Relaxed structures: WMoAl10

In WMoAl10, one Al atom in 30 (site 2 of 5) was replaced by Si, Zn or Ga. All runs used one cell of 36 atoms, in which the atoms and the lattice relaxed.

Si substituting for Al (site 2 of 5) in WMoAl10 (P312), 1 in 30, relaxed in PBEsol (VASP):
{"group": "R32", "cell": {"a": 8.434, "c": 26.451}, "sites": [["Al", "3b", 0, 0, 0.5], ["Al", "6c", 0, 0, 0.1668], ["Al", "6c", 0, 0, 0.3335], ["Al", "9d", 0, 0.6642, 0], ["Al", "9e", 0, 0.3338, 0.5], ["Al", "18f", 0.1072, 0.5517, 0.9167], ["Al", "18f", 0.1074, 0.5536, 0.2498], ["Al", "18f", 0.1084, 0.5559, 0.5833], ["Mo", "9e", 0, 0.6667, 0.5], ["Si", "3a", 0, 0, 0], ["W", "9d", 0, 0.326, 0]]}

Zn substituting for Al (site 2 of 5) in WMoAl10 (P312), 1 in 30, relaxed in PBEsol (VASP):
{"group": "R32", "cell": {"a": 8.448, "c": 26.461}, "sites": [["Al", "3b", 0, 0, 0.5], ["Al", "6c", 0, 0, 0.1659], ["Al", "6c", 0, 0, 0.3333], ["Al", "9d", 0, 0.6694, 0], ["Al", "9e", 0, 0.3345, 0.5], ["Al", "18f", 0.1082, 0.5535, 0.2499], ["Al", "18f", 0.1088, 0.5557, 0.9165], ["Al", "18f", 0.1101, 0.5544, 0.5842], ["Mo", "9e", 0, 0.6666, 0.5], ["W", "9d", 0, 0.3385, 0], ["Zn", "3a", 0, 0, 0]]}

Ga substituting for Al (site 2 of 5) in WMoAl10 (P312), 1 in 30, relaxed in PBEsol (VASP):
{"group": "R32", "cell": {"a": 8.452, "c": 26.48}, "sites": [["Al", "3b", 0, 0, 0.5], ["Al", "6c", 0, 0, 0.1662], ["Al", "6c", 0, 0, 0.3334], ["Al", "9d", 0, 0.6656, 0], ["Al", "9e", 0, 0.3336, 0.5], ["Al", "18f", 0.1076, 0.5535, 0.2499], ["Al", "18f", 0.1078, 0.5542, 0.5833], ["Al", "18f", 0.1081, 0.5538, 0.9165], ["Ga", "3a", 0, 0, 0], ["Mo", "9e", 0, 0.6668, 0.5], ["W", "9d", 0, 0.3334, 0]]}
